Relaxed structures: MgZnGa4O8

Biaxial strain was applied to MgZnGa4O8 in the (110) plane. Positive strain is tensile. The atoms and the rest of the lattice relaxed, so that the only stress is the imposed one.

MgZnGa4O8 (F-43m), -2.4% biaxial strain in the (110) plane, relaxed in PBE (VASP):
{"group": "Imm2", "cell": {"a": 5.839, "b": 6.096, "c": 8.257}, "sites": [["Ga", "4c", 0.2488, 0.5, 0.1255], ["Ga", "4d", 0, 0.2516, 0.3745], ["Mg", "2a", 0, 0, 0.0053], ["O", "4c", 0.2262, 0, 0.3838], ["O", "4c", 0.2282, 0.5, 0.3666], ["O", "4d", 0, 0.2255, 0.6149], ["O", "4d", 0, 0.2738, 0.1342], ["Zn", "2b", 0, 0.5, 0.7455]]}

MgZnGa4O8 (F-43m), -1.2% biaxial strain in the (110) plane, relaxed in PBE (VASP):
{"group": "Imm2", "cell": {"a": 5.911, "b": 6.037, "c": 8.359}, "sites": [["Ga", "4c", 0.2488, 0.5, 0.8744], ["Ga", "4d", 0, 0.2514, 0.6255], ["Mg", "2a", 0, 0, 0.9976], ["O", "4c", 0.2266, 0, 0.6148], ["O", "4c", 0.2282, 0.5, 0.6348], ["O", "4d", 0, 0.2263, 0.3859], ["O", "4d", 0, 0.2729, 0.8648], ["Zn", "2b", 0, 0.5, 0.252]]}

MgZnGa4O8 (F-43m), +1.2% biaxial strain in the (110) plane, relaxed in PBE (VASP):
{"group": "Imm2", "cell": {"a": 5.933, "b": 6.054, "c": 8.562}, "sites": [["Ga", "4c", 0.2488, 0.5, 0.1258], ["Ga", "4d", 0, 0.2513, 0.3743], ["Mg", "2a", 0, 0, 0.002], ["O", "4c", 0.2275, 0, 0.3871], ["O", "4c", 0.2287, 0.5, 0.3633], ["O", "4d", 0, 0.227, 0.6123], ["O", "4d", 0, 0.2723, 0.1371], ["Zn", "2b", 0, 0.5, 0.7483]]}

MgZnGa4O8 (F-43m), +2.4% biaxial strain in the (110) plane, relaxed in PBE (VASP):
{"group": "Imm2", "cell": {"a": 5.888, "b": 6.126, "c": 8.664}, "sites": [["Ga", "4c", 0.249, 0.5, 0.1259], ["Ga", "4d", 0, 0.2514, 0.3742], ["Mg", "2a", 0, 0, 0.0037], ["O", "4c", 0.2279, 0, 0.3874], ["O", "4c", 0.2294, 0.5, 0.3628], ["O", "4d", 0, 0.2269, 0.6112], ["O", "4d", 0, 0.2727, 0.1381], ["Zn", "2b", 0, 0.5, 0.7471]]}

MgZnGa4O8 (F-43m), +2.4% biaxial strain in the (110) plane, other dimensions held, relaxed in PBE (VASP):
{"group": "Imm2", "cell": {"a": 5.982, "b": 6.126, "c": 8.664}, "sites": [["Ga", "4c", 0.2488, 0.5, 0.1258], ["Ga", "4d", 0, 0.2514, 0.3743], ["Mg", "2a", 0, 0, 0.0022], ["O", "4c", 0.2268, 0, 0.3872], ["O", "4c", 0.228, 0.5, 0.363], ["O", "4d", 0, 0.2261, 0.6118], ["O", "4d", 0, 0.2734, 0.1376], ["Zn", "2b", 0, 0.5, 0.7484]]}
